Relaxed structures: GeBiSbTe4

In a sheet of GeBiSbTe4, every Te atom was replaced by S or Se. Each began in the structure of GeBiSbTe4, and the atoms and the in-plane lattice relaxed within its symmetry.

A sheet of GeBiSbS4, relaxed in PBEsol (GPAW):
7
Lattice="3.8502 0 0 -1.9251 3.3344 0 0 0 22.8837" pbc="T T F"
S 0 0 6.5
Bi 1.925 1.111 8.02
S 0 2.223 9.95
Sb 0 0 11.742
S 1.925 1.111 13.219
Ge 0 2.223 15.235
S 0 0 16.371
